BePbCd2S4 (I-42m)

BePbCd2S4 was built from MgHgZn2S4 (I-42m) by replacing Mg by Be, then replacing Hg by Pb, then replacing Zn by Cd.

Structure relaxed by HSE06 in a DFT program. Also run on that structure: the hybrid DD-PBE0. Relaxed separately: r2SCAN and the machine-learned potential PET-OMat-S.

Computing times, on virtual CPUs of a shared AMD EPYC server
Method | k-points | One run
HSE06 | 6×6×6 | 76 s on 6 CPUs
r2SCAN | 6×6×6 | 66 s on 1 CPU
DD-PBE0 | 3×3×3 | 52 s on 1 CPU
PET-OMat-S | n/a | under 1 s on 1 CPU
One run is the wall time to compute the 8-atom cell from scratch, at fixed geometry with those k-points, plus any analysis of its bands, orbitals and charges, which differs between methods. One run of DD-PBE0 leaves out the run for its permittivity.

Spin-orbit coupling is left out of the properties listed below, though the crystal holds Pb. The formation energy's elemental references include the S8 molecule. DD-PBE0 is a dielectric-dependent global hybrid on PBE, whose share of exact exchange is 1/ε∞. By the cell's electronic permittivity in r2SCAN, 1/ε∞ is 15.9%.

data_BePbCd2S4
_symmetry_space_group_name_H-M 'I-42m'
_symmetry_Int_Tables_number 121
_cell_length_a 6.023
_cell_length_b 6.023
_cell_length_c 10.467
_cell_angle_alpha 90
_cell_angle_beta 90
_cell_angle_gamma 90
loop_
_atom_site_label
_atom_site_fract_x
_atom_site_fract_y
_atom_site_fract_z
Be1 0 0 0
S1 0.2997 0.2997 0.379
Cd1 0 0.5 0.25
Pb1 0 0 0.5

Be has 4 S at 2.12 Å; Cd has 4 S at 2.56 Å; Pb has 4 S at 2.85 Å.

Band gap (eV): HSE06 gives 1.72, r2SCAN gives 1.33, DD-PBE0 gives 1.90
Formation energy (eV/atom): HSE06 gives −0.727, r2SCAN gives −0.791, PET-OMat-S gives −0.635
Volume per atom (Å³): HSE06 gives 23.73, r2SCAN gives 23.62, PET-OMat-S gives 24.18
Harmonic-mean electron mass (m_e): r2SCAN gives 0.512
Harmonic-mean hole mass (m_e): r2SCAN gives 0.51

In HSE06 the gap is indirect.

At 0 K, HSE06 finds no imaginary vibration at the zone centre, though PBEsol in a DFT program finds it unstable against strain.